Relaxed structures: HfPdZn2

Films of HfPdZn2 with (110) faces were cut to different thicknesses. Each has the bulk's composition, and bare surfaces. The in-plane lattice was held at the bulk's, and all atoms relaxed.

The (110) surface of HfPdZn2 (F-43m), 4.4 Å film, relaxed in r2SCAN (VASP):
8
Lattice="6.3153 0 0 0 4.4656 0 0 0 15.2205" pbc="T T F"
Zn 1.701 0 5.979
Pd 4.524 0 6.25
Zn 0.096 2.233 6.415
Hf 3.153 2.233 7.012
Hf 6.31 0 8.208
Zn 3.253 0 8.805
Pd 1.367 2.233 8.97
Zn 4.858 2.233 9.242

The (110) surface of HfPdZn2 (F-43m), 4.4 Å film, relaxed in PBEsol (Quantum ESPRESSO):
8
Lattice="6.2767 0 0 0 4.4383 0 0 0 15.2205" pbc="T T F"
Zn 1.692 0 5.979
Pd 4.51 0 6.261
Zn 0.063 2.219 6.419
Hf 3.15 2.219 7.014
Hf 0.011 0 8.206
Zn 3.201 0 8.802
Pd 1.372 2.219 8.959
Zn 4.83 2.219 9.242

The (110) surface of HfPdZn2 (F-43m), 6.7 Å film, relaxed in r2SCAN (VASP):
12
Lattice="6.3153 0 0 0 4.4656 0 0 0 17.441" pbc="T T F"
Zn 1.358 0 6.095
Hf 3.112 2.233 6.48
Pd 4.789 0 6.645
Zn 0.021 2.233 6.659
Hf 0.166 0 8.72
Zn 3.183 0 8.72
Pd 1.818 2.233 8.72
Zn 4.69 2.233 8.72
Pd 4.789 0 10.795
Zn 0.021 2.233 10.782
Hf 3.112 2.233 10.961
Zn 1.358 0 11.346

The (110) surface of HfPdZn2 (F-43m), 6.7 Å film, relaxed in PBEsol (Quantum ESPRESSO):
12
Lattice="6.2767 0 0 0 4.4383 0 0 0 17.441" pbc="T T F"
Zn 1.339 0 6.109
Hf 3.103 2.219 6.485
Pd 4.766 0 6.647
Zn 0.015 2.219 6.666
Hf 0.174 0 8.72
Zn 3.167 0 8.72
Pd 1.802 2.219 8.72
Zn 4.657 2.219 8.72
Pd 4.766 0 10.794
Zn 0.015 2.219 10.775
Hf 3.103 2.219 10.956
Zn 1.339 0 11.332

The (110) surface of HfPdZn2 (F-43m), 8.9 Å film, relaxed in r2SCAN (VASP):
16
Lattice="6.3153 0 0 0 4.4656 0 0 0 19.6614" pbc="T T F"
Zn 1.362 0 5.903
Pd 4.615 0 6.521
Zn 0.013 2.233 6.605
Hf 2.991 2.233 6.643
Hf 0.189 0 8.447
Zn 3.21 0 8.708
Zn 4.776 2.233 8.82
Pd 1.79 2.233 8.953
Pd 4.947 0 10.709
Zn 1.618 0 10.841
Zn 0.053 2.233 10.954
Hf 3.347 2.233 11.215
Hf 6.149 0 13.019
Zn 3.17 0 13.057
Pd 1.458 2.233 13.141
Zn 4.519 2.233 13.758

The (110) surface of HfPdZn2 (F-43m), 8.9 Å film, relaxed in PBEsol (Quantum ESPRESSO):
16
Lattice="6.2767 0 0 0 4.4383 0 0 0 19.6614" pbc="T T F"
Zn 1.36 0 5.92
Pd 4.6 0 6.507
Zn 6.269 2.219 6.619
Hf 2.996 2.219 6.666
Hf 0.18 0 8.438
Zn 3.19 0 8.687
Zn 4.749 2.219 8.855
Pd 1.763 2.219 8.96
Pd 4.901 0 10.701
Zn 1.61 0 10.807
Zn 0.052 2.219 10.974
Hf 3.318 2.219 11.224
Zn 3.131 0 13.042
Hf 6.134 0 12.995
Pd 1.462 2.219 13.155
Zn 4.498 2.219 13.742
